Crystal record: RuAgCuIn (Pmmm)

This crystal was modelled from PtAgCuAl (Pmmm; itself made from Pt2CuAl by substitution) by replacing Al by In, then replacing Pt by Ru.

Method
We optimised the atoms and lattice with plane-wave PBEsol in GPAW, keeping the symmetry. For comparison we relaxed it with the machine-learned potential SevenNet-0.

Computing times, on virtual CPUs of a shared Intel Xeon server
Method | k-points | One run
PBEsol (GPAW) | 10×10×10 | 2.2 min on 4 CPUs
LAK (VASP) | 10×10×10 | not given
SevenNet-0 | n/a | under 1 s on 1 CPU
One run is the wall time to compute the 4-atom cell from scratch, at fixed geometry with those k-points, plus any analysis of its bands, orbitals and charges, which differs between methods.

The Fermi velocity is from interpolated bands, which at times puts it 10 to 20% too low. The density of states is a broadened average over interpolated bands, and can be 20% or more from the value at the Fermi level itself.

Structure
The crystal is orthorhombic (Pmmm). Its primitive cell in JSON:
{"lattice_angstrom": [[0.0, -3.75, 0.0], [0.0, 0.0, 4.1459], [-3.9299, 0.0, 0.0]], "species": ["In", "Cu", "Ag", "Ru"], "fractional": [[0.0, 0.0, 0.0], [0.0, 0.5, 0.5], [0.5, 0.5, 0.0], [0.5, 0.0, 0.5]]}

Stability
At 0 K, local-orbital vdW-DF-cx in the program SIESTA finds no imaginary vibration at the zone centre, though SevenNet-0 finds it unstable, with imaginary vibration in a supercell of 32 atoms (down to 28i cm⁻¹). In PBEsol it is unstable against its elements.

Properties
Property | PBEsol | SevenNet-0
Formation energy (eV/atom) | 0.150 | 0.164
Volume per atom (Å³) | 15.27 | 16.32
Bulk modulus (GPa) | n/a | 129
Density of states at E_F (states/eV per atom) | 0.74 | n/a
Highest phonon at Γ (cm⁻¹) | n/a | 195
Mean Fermi velocity (10⁵ m/s) | 3.4 | n/a

It has no band gap in PBEsol, and the states at the Fermi level are mainly Ru d.